Relaxed structures: InAl3N4

In InAl3N4, every In atom was replaced by Sc, Ga or Y. Each began in the structure of InAl3N4, and the atoms and the lattice relaxed within its symmetry.

YAl3N4 (Cm), relaxed in PBEsol (VASP):
{"group": "Cm", "cell": {"a": 11.818, "b": 3.273, "c": 5.735, "beta": 118.6}, "sites": [["Al", "2a", 0.0087, 0, 0.6841], ["Al", "2a", 0.2478, 0.5, 0.0857], ["Al", "2a", 0.4937, 0, 0.1563], ["N", "2a", 0.1727, 0.5, 0.3052], ["N", "2a", 0.193, 0, 0.89], ["N", "2a", 0.4422, 0.5, 0.2821], ["N", "2a", 0.457, 0, 0.7858], ["Y", "2a", 0.2448, 0, 0.5708]]}

YAl3N4 (Cm), held on the lattice of InAl3N4, relaxed in PBEsol (VASP):
{"group": "Cm", "cell": {"a": 11.778, "b": 3.206, "c": 5.574, "beta": 117.85}, "sites": [["Al", "2a", 0.0103, 0, 0.6831], ["Al", "2a", 0.2469, 0.5, 0.0841], ["Al", "2a", 0.4932, 0, 0.1593], ["N", "2a", 0.1695, 0.5, 0.3053], ["N", "2a", 0.1922, 0, 0.887], ["N", "2a", 0.4382, 0.5, 0.2801], ["N", "2a", 0.4593, 0, 0.7877], ["Y", "2a", 0.2503, 0, 0.5735]]}
